Relaxed structures: InAlP2

Films of InAlP2 with (11-20) faces were cut to different thicknesses. Each has the bulk's composition, and bare surfaces. Indices refer to the conventional cell of the ordered crystal (R3m). On the cubic axes of the simpler crystal in which Al and In aren't told apart, (11-20) is of the type {110}. The in-plane lattice was held at the bulk's, and all atoms relaxed.

InAlP2 (R3m), relaxed in r2SCAN:
{"group": "R3m", "cell": {"a": 4.021, "c": 39.521}, "sites": [["Al", "3a", 0, 0, 0.2476], ["Al", "3a", 0, 0, 0.5024], ["In", "3a", 0, 0, 0.7527], ["In", "3a", 0, 0, 0.9978], ["P", "3a", 0, 0, 0.0621], ["P", "3a", 0, 0, 0.3072], ["P", "3a", 0, 0, 0.5626], ["P", "3a", 0, 0, 0.8175]]}

InAlP2 (R3m), relaxed in LDA:
{"group": "R3m", "cell": {"a": 3.98, "c": 39.044}, "sites": [["Al", "3a", 0, 0, 0.4978], ["Al", "3a", 0, 0, 0.7524], ["In", "3a", 0, 0, 0.0021], ["In", "3a", 0, 0, 0.2474], ["P", "3a", 0, 0, 0.1826], ["P", "3a", 0, 0, 0.4374], ["P", "3a", 0, 0, 0.6925], ["P", "3a", 0, 0, 0.9379]]}

The (11-20) surface of InAlP2 (R3m), 4.0 Å film, relaxed in r2SCAN:
16
Lattice="13.3779 0.0042 0 -1.2109 6.859 0 0 0 14.9899" pbc="T T F"
P 10.46 3.25 6.143
P 0.867 1.414 6.184
P 6.627 4.973 6.429
P 3.11 6.588 6.459
In 12.787 3.24 7.115
Al 2.969 1.484 7.171
In 9.007 4.984 7.239
Al 5.277 6.666 7.275
Al 5.882 3.237 7.715
In 9.613 1.554 7.751
Al 2.364 4.913 7.819
In 12.181 6.669 7.875
P 3.715 3.158 8.531
P 7.233 1.543 8.561
P 0.261 4.844 8.806
P 9.855 6.679 8.847

The (11-20) surface of InAlP2 (R3m), 4.0 Å film, relaxed in LDA:
16
Lattice="13.2159 0 0 -1.1984 6.788 0 0 0 14.9899" pbc="T T F"
P 0.851 1.423 6.186
P 10.334 3.211 6.156
P 6.553 4.907 6.408
P 3.073 6.528 6.431
In 12.623 3.207 7.146
Al 2.932 1.469 7.196
In 8.894 4.918 7.252
Al 5.215 6.58 7.286
In 9.493 1.524 7.738
Al 5.814 3.186 7.704
Al 2.333 4.863 7.794
In 12.024 6.601 7.844
P 7.152 1.513 8.582
P 3.672 3.134 8.558
P 0.252 4.817 8.804
P 9.735 6.605 8.834

The (11-20) surface of InAlP2 (R3m), 6.0 Å film, relaxed in r2SCAN:
24
Lattice="13.3779 0.0042 0 -1.2109 6.859 0 0 0 16.9799" pbc="T T F"
P 10.329 2.969 6.149
P 0.832 1.262 6.171
P 6.485 4.744 6.405
P 3.049 6.46 6.421
In 12.776 3.257 6.694
In 8.967 4.983 6.752
Al 3.018 1.517 6.897
Al 5.289 6.665 6.949
In 0.237 0.225 8.49
P 7.221 1.472 8.49
In 9.777 1.951 8.49
P 3.689 3.153 8.49
Al 6.049 3.618 8.49
P 0.239 4.852 8.49
Al 2.574 5.325 8.49
P 9.87 6.622 8.49
Al 5.289 6.665 10.031
Al 3.018 1.517 10.083
In 8.967 4.983 10.228
In 12.776 3.257 10.286
P 6.485 4.744 10.575
P 3.049 6.46 10.559
P 0.832 1.262 10.809
P 10.329 2.969 10.831

The (11-20) surface of InAlP2 (R3m), 6.0 Å film, relaxed in LDA:
24
Lattice="13.2159 0 0 -1.1984 6.788 0 0 0 16.9799" pbc="T T F"
P 0.804 1.236 6.186
P 10.2 2.926 6.17
P 6.409 4.681 6.407
P 3.002 6.378 6.42
In 12.616 3.212 6.735
In 8.862 4.923 6.791
Al 2.976 1.499 6.922
Al 5.227 6.594 6.97
In 0.239 0.238 8.49
P 7.141 1.47 8.49
In 9.66 1.944 8.49
P 3.648 3.133 8.49
Al 5.987 3.596 8.49
P 0.236 4.812 8.49
Al 2.553 5.285 8.49
P 9.752 6.565 8.49
Al 5.227 6.594 10.01
Al 2.976 1.499 10.058
In 12.616 3.212 10.245
In 8.862 4.923 10.189
P 6.409 4.681 10.572
P 3.002 6.378 10.56
P 0.804 1.236 10.793
P 10.2 2.926 10.81

The (11-20) surface of InAlP2 (R3m), 8.0 Å film, relaxed in r2SCAN:
32
Lattice="13.3779 0.0042 0 -1.2109 6.859 0 0 0 18.9698" pbc="T T F"
P 0.856 1.28 6.108
P 10.332 2.971 6.066
P 6.466 4.731 6.423
P 3.049 6.459 6.452
In 12.756 3.206 6.758
In 8.939 4.908 6.84
Al 2.995 1.484 6.997
Al 5.264 6.617 7.08
In 0.166 0.128 8.285
In 9.734 1.859 8.298
Al 6.031 3.548 8.42
Al 2.537 5.249 8.411
P 3.678 3.108 8.549
P 0.214 4.804 8.508
P 9.825 6.558 8.508
P 7.199 1.424 8.552
P 6.593 4.853 10.418
P 3.072 6.538 10.42
Al 6.636 0.118 10.55
P 0.819 1.375 10.461
P 10.431 3.128 10.462
Al 3.142 1.82 10.559
In -0.439 3.557 10.684
In 9.129 5.289 10.671
Al 5.87 3.187 11.89
Al 2.39 4.914 11.973
In 9.545 1.478 12.13
In 12.15 6.635 12.212
P 7.072 1.302 12.547
P 3.654 3.029 12.517
P 0.251 4.709 12.862
P 9.726 6.401 12.903

The (11-20) surface of InAlP2 (R3m), 8.0 Å film, relaxed in LDA:
32
Lattice="13.2159 0 0 -1.1984 6.788 0 0 0 18.9698" pbc="T T F"
P 0.831 1.255 6.135
P 10.203 2.928 6.102
P 6.39 4.671 6.432
P 3.005 6.383 6.456
In 12.593 3.156 6.812
In 8.832 4.843 6.891
Al 2.952 1.463 7.039
Al 5.202 6.543 7.119
In 0.163 0.132 8.301
In 9.619 1.845 8.319
Al 5.967 3.519 8.429
Al 2.51 5.204 8.417
P 0.206 4.759 8.523
P 9.705 6.493 8.521
P 7.121 1.419 8.571
P 3.635 3.086 8.57
P 0.805 1.365 10.447
P 10.305 3.099 10.449
P 6.521 4.813 10.399
P 3.036 6.48 10.4
Al 6.566 0.125 10.541
Al 3.109 1.81 10.553
In -0.436 3.526 10.669
In 9.02 5.239 10.651
Al 5.801 3.149 11.851
Al 2.353 4.857 11.931
In 9.431 1.449 12.079
In 11.994 6.55 12.158
P 6.989 1.277 12.538
P 3.604 2.989 12.514
P 0.231 4.649 12.835
P 9.604 6.322 12.868

The (11-20) surface of InAlP2 (R3m), 9.9 Å film, relaxed in r2SCAN:
40
Lattice="13.3779 0.0042 0 -1.2109 6.859 0 0 0 20.9597" pbc="T T F"
P 0.859 1.247 6.099
P 10.307 2.912 6.052
P 6.44 4.694 6.452
P 3.038 6.439 6.476
In 12.741 3.173 6.684
In 8.923 4.867 6.766
Al 2.99 1.473 6.991
Al 5.253 6.595 7.079
In 0.173 0.125 8.308
In 9.72 1.844 8.324
P 0.217 4.799 8.403
P 9.826 6.55 8.391
P 7.19 1.412 8.54
P 3.674 3.104 8.543
Al 6.023 3.536 8.478
Al 2.54 5.246 8.46
Al 6.641 0.086 10.48
P 0.81 1.343 10.48
Al 3.137 1.786 10.48
P 10.377 3.076 10.48
In -0.492 3.525 10.48
P 6.555 4.792 10.48
In 9.1 5.272 10.48
P 3.063 6.49 10.48
P 7.19 1.412 12.419
P 3.674 3.104 12.417
Al 6.023 3.536 12.481
Al 2.54 5.246 12.5
In 9.72 1.844 12.635
P 0.217 4.799 12.557
P 9.826 6.55 12.568
In 0.173 0.125 12.652
Al 5.253 6.595 13.881
Al 2.99 1.473 13.969
In 8.923 4.867 14.193
In 12.741 3.173 14.276
P 6.44 4.694 14.507
P 3.038 6.439 14.484
P 0.859 1.247 14.86
P 10.307 2.912 14.907

The (11-20) surface of InAlP2 (R3m), 9.9 Å film, relaxed in LDA:
40
Lattice="13.2159 0 0 -1.1984 6.788 0 0 0 20.9597" pbc="T T F"
P 0.829 1.219 6.138
P 10.179 2.868 6.101
P 6.364 4.633 6.474
P 2.989 6.358 6.493
In 12.58 3.123 6.751
In 8.817 4.801 6.832
Al 2.944 1.45 7.04
Al 5.188 6.52 7.124
In 0.168 0.129 8.338
In 9.605 1.828 8.354
P 0.209 4.755 8.428
P 9.706 6.484 8.418
Al 5.959 3.507 8.498
Al 2.513 5.2 8.48
P 7.111 1.407 8.562
P 3.632 3.081 8.563
Al 6.571 0.09 10.48
P 0.795 1.334 10.48
Al 3.104 1.772 10.48
P 10.252 3.045 10.48
In -0.488 3.492 10.48
P 6.483 4.747 10.48
In 8.993 5.217 10.48
P 3.027 6.427 10.48
P 7.111 1.407 12.398
P 3.632 3.081 12.396
Al 5.959 3.507 12.462
P 0.209 4.755 12.532
Al 2.513 5.2 12.479
P 9.706 6.484 12.541
In 0.168 0.129 12.622
In 9.605 1.828 12.606
Al 5.188 6.52 13.836
Al 2.944 1.45 13.92
In 8.817 4.801 14.128
In 12.58 3.123 14.209
P 6.364 4.633 14.486
P 2.989 6.358 14.466
P 0.829 1.219 14.822
P 10.179 2.868 14.859
